Relaxed structures: BN

Biaxial strain was applied to BN in the (001) plane. Positive strain is tensile. The atoms and the rest of the lattice relaxed, so that the only stress is the imposed one.

BN (F-43m), -0.8% biaxial strain in the (001) plane, relaxed in PBE (Quantum ESPRESSO):
{"group": "I-4m2", "cell": {"a": 2.542, "c": 3.637}, "sites": [["B", "2a", 0, 0, 0], ["N", "2c", 0, 0.5, 0.25]]}

BN (F-43m), -1.6% biaxial strain in the (001) plane, relaxed in PBE (Quantum ESPRESSO):
{"group": "I-4m2", "cell": {"a": 2.522, "c": 3.649}, "sites": [["B", "2a", 0, 0, 0], ["N", "2c", 0, 0.5, 0.25]]}

BN (F-43m), -2.4% biaxial strain in the (001) plane, relaxed in PBE (Quantum ESPRESSO):
{"group": "I-4m2", "cell": {"a": 2.501, "c": 3.661}, "sites": [["B", "2a", 0, 0, 0], ["N", "2c", 0, 0.5, 0.25]]}

BN (F-43m), -2.4% biaxial strain in the (001) plane, other dimensions held, relaxed in PBE (Quantum ESPRESSO):
{"group": "I-4m2", "cell": {"a": 2.501, "c": 3.624}, "sites": [["B", "2a", 0, 0, 0], ["N", "2c", 0, 0.5, 0.25]]}
